Relaxed structures: AgInSn

Films of AgInSn with (010) faces were cut to different thicknesses. Each has the bulk's composition, and bare surfaces. Indices refer to the conventional cell of the ordered crystal (Amm2). The in-plane lattice was held at the bulk's, and all atoms relaxed.

The (010) surface of AgInSn (Amm2), 3.5 Å film, relaxed in PBEsol:
6
Lattice="12.9094 0 0 0 3.0019 0 0 0 14.7362" pbc="T T F"
Sn 2.279 2.502 5.44
Ag 4.259 1.001 6.738
In 12.826 2.502 6.981
In 6.371 2.502 7.755
Ag 10.714 1.001 7.999
Sn 8.734 2.502 9.296

The (010) surface of AgInSn (Amm2), 5.2 Å film, relaxed in PBEsol:
9
Lattice="12.9094 0 0 0 3.0019 0 0 0 16.4723" pbc="T T F"
In 6.232 2.502 6.558
Sn 2.355 2.502 6.652
Ag 10.765 1.001 6.788
Ag 4.333 1.001 8.236
Sn 8.768 2.502 8.236
In 12.744 2.502 8.236
Ag 10.765 1.001 9.684
Sn 2.355 2.502 9.82
In 6.232 2.502 9.914

The (010) surface of AgInSn (Amm2), 6.9 Å film, relaxed in PBEsol:
12
Lattice="12.9094 0 0 0 3.0019 0 0 0 18.2085" pbc="T T F"
In 6.227 2.502 6.621
Ag 10.789 1.001 6.79
Sn 2.35 2.502 6.774
Sn 8.796 2.502 8.164
In 12.701 2.502 8.231
Ag 4.32 1.001 8.296
Ag 10.775 1.001 9.913
Sn 2.341 2.502 10.044
In 6.247 2.502 9.977
Ag 4.334 1.001 11.418
Sn 8.805 2.502 11.435
In 12.681 2.502 11.588

The (010) surface of AgInSn (Amm2), 8.7 Å film, relaxed in PBEsol:
15
Lattice="12.9094 0 0 0 3.0019 0 0 0 19.9446" pbc="T T F"
In 6.118 2.502 6.596
Sn 2.516 2.502 6.681
Ag 10.724 1.001 6.796
In 12.709 2.502 8.139
Sn 8.809 2.502 8.27
Ag 4.308 1.001 8.471
Ag 10.826 1.001 9.972
Sn 2.241 2.502 9.972
In 6.291 2.502 9.972
Ag 4.308 1.001 11.474
Sn 8.809 2.502 11.675
In 12.709 2.502 11.806
Ag 10.724 1.001 13.149
Sn 2.516 2.502 13.264
In 6.118 2.502 13.349
